Relaxed structures: NbTi3Si8

In NbTi3Si8, every Nb atom was replaced by V, Zr or Ta. Each began in the structure of NbTi3Si8, and the atoms and the lattice relaxed within its symmetry.

NbTi3Si8 (Pmm2), relaxed in RPBE (SIESTA):
{"group": "Pmm2", "cell": {"a": 3.576, "b": 3.608, "c": 13.751}, "sites": [["Nb", "1d", 0.5, 0.5, 0.6066], ["Si", "1a", 0, 0, 0.2486], ["Si", "1a", 0, 0, 0.5532], ["Si", "1b", 0, 0.5, 0.4345], ["Si", "1b", 0, 0.5, 0.7551], ["Si", "1c", 0.5, 0, 0.0597], ["Si", "1c", 0.5, 0, 0.7543], ["Si", "1d", 0.5, 0.5, 0.2489], ["Si", "1d", 0.5, 0.5, 0.9428], ["Ti", "1a", 0, 0, 0.898], ["Ti", "1b", 0, 0.5, 0.1033], ["Ti", "1c", 0.5, 0, 0.3949]]}

VTi3Si8 (Pmm2), relaxed in RPBE (SIESTA):
{"group": "Pmm2", "cell": {"a": 3.544, "b": 3.591, "c": 13.504}, "sites": [["Si", "1a", 0, 0, 0.2517], ["Si", "1a", 0, 0, 0.564], ["Si", "1b", 0, 0.5, 0.4442], ["Si", "1b", 0, 0.5, 0.7461], ["Si", "1c", 0.5, 0, 0.0579], ["Si", "1c", 0.5, 0, 0.7446], ["Si", "1d", 0.5, 0.5, 0.2521], ["Si", "1d", 0.5, 0.5, 0.9391], ["Ti", "1a", 0, 0, 0.8919], ["Ti", "1b", 0, 0.5, 0.1032], ["Ti", "1c", 0.5, 0, 0.4009], ["V", "1d", 0.5, 0.5, 0.6043]]}

ZrTi3Si8 (Pmm2), relaxed in PBEsol (Quantum ESPRESSO):
{"group": "Pmm2", "cell": {"a": 3.556, "b": 3.579, "c": 13.691}, "sites": [["Si", "1a", 0, 0, 0.2458], ["Si", "1a", 0, 0, 0.5447], ["Si", "1b", 0, 0.5, 0.4296], ["Si", "1b", 0, 0.5, 0.7611], ["Si", "1c", 0.5, 0, 0.0621], ["Si", "1c", 0.5, 0, 0.7611], ["Si", "1d", 0.5, 0.5, 0.2466], ["Si", "1d", 0.5, 0.5, 0.9449], ["Ti", "1a", 0, 0, 0.9056], ["Ti", "1b", 0, 0.5, 0.1032], ["Ti", "1c", 0.5, 0, 0.3899], ["Zr", "1d", 0.5, 0.5, 0.6053]]}

ZrTi3Si8 (Pmm2), relaxed in RPBE (SIESTA):
{"group": "Pmm2", "cell": {"a": 3.612, "b": 3.62, "c": 14.018}, "sites": [["Si", "1a", 0, 0, 0.2461], ["Si", "1a", 0, 0, 0.5441], ["Si", "1b", 0, 0.5, 0.431], ["Si", "1b", 0, 0.5, 0.7606], ["Si", "1c", 0.5, 0, 0.0609], ["Si", "1c", 0.5, 0, 0.7609], ["Si", "1d", 0.5, 0.5, 0.2466], ["Si", "1d", 0.5, 0.5, 0.9458], ["Ti", "1a", 0, 0, 0.9046], ["Ti", "1b", 0, 0.5, 0.1038], ["Ti", "1c", 0.5, 0, 0.3894], ["Zr", "1d", 0.5, 0.5, 0.6062]]}

TaTi3Si8 (Pmm2), relaxed in RPBE (SIESTA):
{"group": "Pmm2", "cell": {"a": 3.574, "b": 3.608, "c": 13.745}, "sites": [["Si", "1a", 0, 0, 0.2487], ["Si", "1a", 0, 0, 0.553], ["Si", "1b", 0, 0.5, 0.4339], ["Si", "1b", 0, 0.5, 0.7548], ["Si", "1c", 0.5, 0, 0.0597], ["Si", "1c", 0.5, 0, 0.754], ["Si", "1d", 0.5, 0.5, 0.2492], ["Si", "1d", 0.5, 0.5, 0.9431], ["Ta", "1d", 0.5, 0.5, 0.6067], ["Ti", "1a", 0, 0, 0.8976], ["Ti", "1b", 0, 0.5, 0.1038], ["Ti", "1c", 0.5, 0, 0.3955]]}
